Monoclinic BaTeBr6 from first principles

This crystal was built from BaSF6 (C2) by replacing S by Te, then replacing F by Br.

We optimised the atoms and lattice with plane-wave PBEsol in GPAW, keeping the symmetry. We then ran the hybrid HSE06 (VASP) on the result. For comparison we relaxed it with the machine-learned potential PET-MAD-S 1.6 and r2SCAN (VASP).

Computing times, on virtual CPUs of a shared Intel Xeon server
Method | k-points | One run
PBEsol (GPAW) | 5×5×4 | 4.2 min on 2 CPUs
r2SCAN (VASP) | 5×5×4 | not given
HSE06 (VASP) | 3×3×2 | not given
DD-r2SCANH (VASP) | 3×3×2 | not given
PET-MAD-S 1.6 | n/a | under 1 s on 1 CPU
One run is the wall time to compute the 8-atom cell from scratch, at fixed geometry with those k-points, plus any analysis of its bands, orbitals and charges, which differs between methods. One run of DD-r2SCANH (VASP) leaves out the run for its permittivity.

The cell's proportions changed by 31% as it relaxed. Spin-orbit coupling is left out of the properties listed below, though the crystal holds Te. The formation energy's elemental references include the Br2 molecule.

Property | PBEsol | HSE06 | PET-MAD-S 1.6 | r2SCAN
Band gap (eV) | 1.17 | 1.71 | n/a | 1.54
Formation energy (eV/atom) | −1.198 | n/a | −1.299 | −1.287
Volume per atom (Å³) | 35.57 | n/a | 36.21 | 37.13
Harmonic-mean electron mass (m_e) | 0.268 | n/a | n/a | 0.331
Harmonic-mean hole mass (m_e) | 0.30 | n/a | n/a | 0.35
Highest TO phonon at Γ (cm⁻¹) | 186 | n/a | 187 | 183

In PBEsol the gap is indirect; the valence edge is mainly Br p; the conduction edge is mainly Te p and Br p.

At 0 K, PBEsol finds almost no stiffness against one strain.

The crystal is monoclinic (C2/m). Its primitive cell in extended XYZ format, in Å:
8
Lattice="4.3066 -4.7046 -0.2766 4.3066 4.7046 -0.2766 -3.3101 0 7.2353" pbc="T T T"
Br 2.796 -1.641 5.365
Br 2.507 -1.641 1.317
Br 2.796 2.002 5.365
Br 2.507 2.002 1.317
Br -0.032 0.181 3.323
Br 5.335 0.181 3.359
Te 2.652 0.181 3.341
Ba 4.307 -4.524 -0.277

Te has 6 Br at 2.68 to 2.73 Å.